Relaxed structures: Mg9In2Sn

One point defect at a time was put into Mg9In2Sn: Mg vacancy (site 2 of 4); N interstitial. The perfect cell has 24 atoms. Its lattice was held, and the atoms relaxed.

Mg9In2Sn (P4/mmm), relaxed in r2SCAN (our DFT code):
{"group": "P4/mmm", "cell": {"a": 4.489, "c": 13.23}, "sites": [["In", "2h", 0.5, 0.5, 0.334], ["Mg", "1a", 0, 0, 0], ["Mg", "2e", 0, 0.5, 0.5], ["Mg", "2g", 0, 0, 0.3339], ["Mg", "4i", 0, 0.5, 0.1681], ["Sn", "1c", 0.5, 0.5, 0]]}

Mg9In2Sn (P4/mmm), relaxed in PBEsol (our DFT code):
{"group": "P4/mmm", "cell": {"a": 4.479, "c": 13.208}, "sites": [["In", "2h", 0.5, 0.5, 0.334], ["Mg", "1a", 0, 0, 0], ["Mg", "2e", 0, 0.5, 0.5], ["Mg", "2g", 0, 0, 0.334], ["Mg", "4i", 0, 0.5, 0.1679], ["Sn", "1c", 0.5, 0.5, 0]]}

Mg9In2Sn (P4/mmm), relaxed in r2SCAN+D3(BJ) (our DFT code):
{"group": "P4/mmm", "cell": {"a": 4.453, "c": 13.112}, "sites": [["In", "2h", 0.5, 0.5, 0.334], ["Mg", "1a", 0, 0, 0], ["Mg", "2e", 0, 0.5, 0.5], ["Mg", "2g", 0, 0, 0.3339], ["Mg", "4i", 0, 0.5, 0.1681], ["Sn", "1c", 0.5, 0.5, 0]]}

A neutral Mg vacancy (site 2 of 4) in Mg9In2Sn (P4/mmm), 24-atom cell, relaxed in r2SCAN (our DFT code):
{"group": "Fmmm", "cell": {"a": 8.978, "b": 8.978, "c": 26.46}, "sites": [["In", "16m", 0, 0.2494, 0.4176], ["Mg", "4b", 0, 0, 0.5], ["Mg", "8d", 0.25, 0, 0.25], ["Mg", "8e", 0.25, 0.25, 0], ["Mg", "8i", 0, 0, 0.1661], ["Mg", "8i", 0, 0, 0.3355], ["Mg", "16j", 0.25, 0.25, 0.1654], ["Mg", "16n", 0.2403, 0, 0.0809], ["Sn", "8c", 0, 0.25, 0.25]]}

A neutral Mg vacancy (site 2 of 4) in Mg9In2Sn (P4/mmm), 24-atom cell, relaxed in PBEsol (our DFT code):
{"group": "Fmmm", "cell": {"a": 8.957, "b": 8.957, "c": 26.417}, "sites": [["In", "16m", 0, 0.2494, 0.4178], ["Mg", "4b", 0, 0, 0.5], ["Mg", "8d", 0.25, 0, 0.25], ["Mg", "8e", 0.25, 0.25, 0], ["Mg", "8i", 0, 0, 0.1664], ["Mg", "8i", 0, 0, 0.3355], ["Mg", "16j", 0.25, 0.25, 0.1655], ["Mg", "16n", 0.2395, 0, 0.0808], ["Sn", "8c", 0, 0.25, 0.25]]}

A neutral Mg vacancy (site 2 of 4) in Mg9In2Sn (P4/mmm), 24-atom cell, relaxed in r2SCAN+D3(BJ) (our DFT code):
{"group": "Fmmm", "cell": {"a": 8.906, "b": 8.906, "c": 26.225}, "sites": [["In", "16m", 0, 0.2496, 0.4178], ["Mg", "4b", 0, 0, 0.5], ["Mg", "8d", 0.25, 0, 0.25], ["Mg", "8e", 0.25, 0.25, 0], ["Mg", "8i", 0, 0, 0.166], ["Mg", "8i", 0, 0, 0.3356], ["Mg", "16j", 0.25, 0.25, 0.1653], ["Mg", "16n", 0.24, 0, 0.0807], ["Sn", "8c", 0, 0.25, 0.25]]}

A neutral Mg vacancy (site 2 of 4) in Mg9In2Sn (P4/mmm), 24-atom cell, relaxed in LDA (CP2K):
{"group": "Fmmm", "cell": {"a": 8.947, "b": 8.947, "c": 26.39}, "sites": [["In", "16m", 0, 0.2489, 0.4178], ["Mg", "4b", 0, 0, 0.5], ["Mg", "8d", 0.25, 0, 0.25], ["Mg", "8e", 0.25, 0.25, 0], ["Mg", "8i", 0, 0, 0.1668], ["Mg", "8i", 0, 0, 0.3364], ["Mg", "16j", 0.25, 0.25, 0.1657], ["Mg", "16n", 0.2353, 0, 0.0798], ["Sn", "8c", 0, 0.25, 0.25]]}

A neutral N interstitial in Mg9In2Sn (P4/mmm), 24-atom cell, relaxed in r2SCAN (our DFT code):
{"group": "I4mm", "cell": {"a": 6.348, "c": 26.46}, "sites": [["In", "4b", 0, 0.5, 0.1571], ["In", "4b", 0, 0.5, 0.3211], ["Mg", "2a", 0, 0, 0.1565], ["Mg", "2a", 0, 0, 0.3257], ["Mg", "2a", 0, 0, 0.4869], ["Mg", "2a", 0, 0, 0.6568], ["Mg", "2a", 0, 0, 0.8259], ["Mg", "2a", 0, 0, 0.9878], ["Mg", "8c", 0.2397, 0.2397, 0.4064], ["Mg", "8c", 0.2489, 0.2489, 0.2408], ["Mg", "8c", 0.2496, 0.2496, 0.5727], ["N", "2a", 0, 0, 0.4066], ["Sn", "4b", 0, 0.5, 0.4919]]}

A neutral N interstitial in Mg9In2Sn (P4/mmm), 24-atom cell, relaxed in PBEsol (our DFT code):
{"group": "I4mm", "cell": {"a": 6.334, "c": 26.417}, "sites": [["In", "4b", 0, 0.5, 0.1572], ["In", "4b", 0, 0.5, 0.3211], ["Mg", "2a", 0, 0, 0.1566], ["Mg", "2a", 0, 0, 0.3254], ["Mg", "2a", 0, 0, 0.4871], ["Mg", "2a", 0, 0, 0.6566], ["Mg", "2a", 0, 0, 0.8257], ["Mg", "2a", 0, 0, 0.988], ["Mg", "8c", 0.2407, 0.2407, 0.4065], ["Mg", "8c", 0.2492, 0.2492, 0.2407], ["Mg", "8c", 0.2497, 0.2497, 0.5728], ["N", "2a", 0, 0, 0.4064], ["Sn", "4b", 0, 0.5, 0.4919]]}

A neutral N interstitial in Mg9In2Sn (P4/mmm), 24-atom cell, relaxed in r2SCAN+D3(BJ) (our DFT code):
{"group": "I4mm", "cell": {"a": 6.298, "c": 26.225}, "sites": [["In", "4b", 0, 0.5, 0.1571], ["In", "4b", 0, 0.5, 0.3211], ["Mg", "2a", 0, 0, 0.1565], ["Mg", "2a", 0, 0, 0.3254], ["Mg", "2a", 0, 0, 0.4873], ["Mg", "2a", 0, 0, 0.6568], ["Mg", "2a", 0, 0, 0.8258], ["Mg", "2a", 0, 0, 0.9879], ["Mg", "8c", 0.2407, 0.2407, 0.4064], ["Mg", "8c", 0.2489, 0.2489, 0.2407], ["Mg", "8c", 0.2495, 0.2495, 0.5729], ["N", "2a", 0, 0, 0.4065], ["Sn", "4b", 0, 0.5, 0.4919]]}

A neutral N interstitial in Mg9In2Sn (P4/mmm), 24-atom cell, relaxed in LDA (CP2K):
{"group": "I4mm", "cell": {"a": 6.327, "c": 26.39}, "sites": [["In", "4b", 0, 0.5, 0.1574], ["In", "4b", 0, 0.5, 0.3208], ["Mg", "2a", 0, 0, 0.1567], ["Mg", "2a", 0, 0, 0.3255], ["Mg", "2a", 0, 0, 0.4872], ["Mg", "2a", 0, 0, 0.656], ["Mg", "2a", 0, 0, 0.826], ["Mg", "2a", 0, 0, 0.9877], ["Mg", "8c", 0.2412, 0.2412, 0.4065], ["Mg", "8c", 0.2498, 0.2498, 0.0726], ["Mg", "8c", 0.2498, 0.2498, 0.2409], ["N", "2a", 0, 0, 0.4064], ["Sn", "4b", 0, 0.5, 0.4923]]}
